Relaxed structures: ScPt2Ag

One point defect at a time was put into ScPt2Ag: Sc vacancy; Pt vacancy; Ag-on-Pt antisite. The perfect cell has 32 atoms. Its lattice was held, and the atoms relaxed.

ScPt2Ag (I4/mmm), relaxed in r2SCAN+rVV10:
{"group": "I4/mmm", "cell": {"a": 4.095, "c": 7.758}, "sites": [["Ag", "2b", 0, 0, 0.5], ["Pt", "4d", 0, 0.5, 0.25], ["Sc", "2a", 0, 0, 0]]}

A neutral Sc vacancy in ScPt2Ag (I4/mmm), 32-atom cell, relaxed in r2SCAN:
{"group": "I4/mmm", "cell": {"a": 8.232, "c": 15.555}, "sites": [["Ag", "4d", 0, 0.5, 0.25], ["Ag", "4e", 0, 0, 0.2537], ["Ag", "8h", 0.2389, 0.2389, 0], ["Pt", "16n", 0, 0.2448, 0.1279], ["Pt", "16n", 0, 0.2512, 0.3775], ["Sc", "2b", 0, 0, 0.5], ["Sc", "4c", 0, 0.5, 0], ["Sc", "8f", 0.25, 0.25, 0.25]]}

A neutral Sc vacancy in ScPt2Ag (I4/mmm), 32-atom cell, relaxed in PBEsol:
{"group": "I4/mmm", "cell": {"a": 8.132, "c": 15.567}, "sites": [["Ag", "4d", 0, 0.5, 0.25], ["Ag", "4e", 0, 0, 0.2534], ["Ag", "8h", 0.2398, 0.2398, 0], ["Pt", "16n", 0, 0.2449, 0.1275], ["Pt", "16n", 0, 0.2513, 0.3772], ["Sc", "2b", 0, 0, 0.5], ["Sc", "4c", 0, 0.5, 0], ["Sc", "8f", 0.25, 0.25, 0.25]]}

A neutral Sc vacancy in ScPt2Ag (I4/mmm), 32-atom cell, relaxed in r2SCAN+rVV10:
{"group": "I4/mmm", "cell": {"a": 8.189, "c": 15.516}, "sites": [["Ag", "4d", 0, 0.5, 0.25], ["Ag", "4e", 0, 0, 0.2537], ["Ag", "8h", 0.239, 0.239, 0], ["Pt", "16n", 0, 0.2447, 0.1277], ["Pt", "16n", 0, 0.2513, 0.3774], ["Sc", "2b", 0, 0, 0.5], ["Sc", "4c", 0, 0.5, 0], ["Sc", "8f", 0.25, 0.25, 0.25]]}

A neutral Pt vacancy in ScPt2Ag (I4/mmm), 32-atom cell, relaxed in r2SCAN:
{"group": "I-4m2", "cell": {"a": 8.232, "c": 15.555}, "sites": [["Ag", "8i", 0, 0.2514, 0.1237], ["Ag", "8i", 0, 0.2566, 0.6303], ["Pt", "2a", 0, 0, 0], ["Pt", "2b", 0, 0, 0.5], ["Pt", "2c", 0, 0.5, 0.25], ["Pt", "4e", 0, 0, 0.2504], ["Pt", "4f", 0, 0.5, 0.504], ["Pt", "8g", 0.2485, 0.2485, 0.5], ["Pt", "8h", 0.2465, 0.2535, 0.25], ["Sc", "8i", 0, 0.2477, 0.3762], ["Sc", "8i", 0, 0.2489, 0.8727]]}

A neutral Pt vacancy in ScPt2Ag (I4/mmm), 32-atom cell, relaxed in PBEsol:
{"group": "I-4m2", "cell": {"a": 8.132, "c": 15.567}, "sites": [["Ag", "8i", 0, 0.2508, 0.1239], ["Ag", "8i", 0, 0.2555, 0.6296], ["Pt", "2a", 0, 0, 0], ["Pt", "2b", 0, 0, 0.5], ["Pt", "2c", 0, 0.5, 0.25], ["Pt", "4e", 0, 0, 0.2504], ["Pt", "4f", 0, 0.5, 0.5035], ["Pt", "8g", 0.2489, 0.2489, 0.5], ["Pt", "8h", 0.2466, 0.2534, 0.25], ["Sc", "8i", 0, 0.2482, 0.376], ["Sc", "8i", 0, 0.2499, 0.8722]]}

A neutral Pt vacancy in ScPt2Ag (I4/mmm), 32-atom cell, relaxed in r2SCAN+rVV10:
{"group": "I-4m2", "cell": {"a": 8.189, "c": 15.516}, "sites": [["Ag", "8i", 0, 0.2435, 0.3801], ["Ag", "8i", 0, 0.2489, 0.8738], ["Pt", "2a", 0, 0, 0], ["Pt", "2c", 0, 0.5, 0.25], ["Pt", "2d", 0, 0.5, 0.75], ["Pt", "4e", 0, 0, 0.2536], ["Pt", "4f", 0, 0.5, 0.0004], ["Pt", "8g", 0.2468, 0.2468, 0], ["Pt", "8h", 0.2488, 0.2512, 0.25], ["Sc", "8i", 0, 0.2504, 0.6222], ["Sc", "8i", 0, 0.2521, 0.1261]]}

A neutral Ag-on-Pt antisite in ScPt2Ag (I4/mmm), 32-atom cell, relaxed in r2SCAN:
{"group": "I-4m2", "cell": {"a": 8.232, "c": 15.555}, "sites": [["Ag", "2d", 0, 0.5, 0.75], ["Ag", "8i", 0, 0.2518, 0.6254], ["Ag", "8i", 0, 0.2521, 0.125], ["Pt", "2a", 0, 0, 0], ["Pt", "2b", 0, 0, 0.5], ["Pt", "2c", 0, 0.5, 0.25], ["Pt", "4e", 0, 0, 0.2497], ["Pt", "4f", 0, 0.5, 0.5012], ["Pt", "8g", 0.2489, 0.2489, 0.5], ["Pt", "8h", 0.2497, 0.2503, 0.25], ["Sc", "8i", 0, 0.2437, 0.8785], ["Sc", "8i", 0, 0.2488, 0.3748]]}

A neutral Ag-on-Pt antisite in ScPt2Ag (I4/mmm), 32-atom cell, relaxed in PBEsol:
{"group": "I-4m2", "cell": {"a": 8.132, "c": 15.567}, "sites": [["Ag", "2d", 0, 0.5, 0.75], ["Ag", "8i", 0, 0.2515, 0.6253], ["Ag", "8i", 0, 0.2517, 0.125], ["Pt", "2a", 0, 0, 0], ["Pt", "2b", 0, 0, 0.5], ["Pt", "2c", 0, 0.5, 0.25], ["Pt", "4e", 0, 0, 0.2497], ["Pt", "4f", 0, 0.5, 0.5009], ["Pt", "8g", 0.2491, 0.2491, 0.5], ["Pt", "8h", 0.2496, 0.2504, 0.25], ["Sc", "8i", 0, 0.2444, 0.878], ["Sc", "8i", 0, 0.2489, 0.3747]]}

A neutral Ag-on-Pt antisite in ScPt2Ag (I4/mmm), 32-atom cell, relaxed in r2SCAN+rVV10:
{"group": "I-4m2", "cell": {"a": 8.189, "c": 15.516}, "sites": [["Ag", "2b", 0, 0, 0.5], ["Ag", "8i", 0, 0.248, 0.875], ["Ag", "8i", 0, 0.2482, 0.3754], ["Pt", "2a", 0, 0, 0], ["Pt", "2c", 0, 0.5, 0.25], ["Pt", "2d", 0, 0.5, 0.75], ["Pt", "4e", 0, 0, 0.2511], ["Pt", "4f", 0, 0.5, 0.5002], ["Pt", "8g", 0.2497, 0.2497, 0], ["Pt", "8h", 0.249, 0.251, 0.25], ["Sc", "8i", 0, 0.2512, 0.1247], ["Sc", "8i", 0, 0.2561, 0.6282]]}
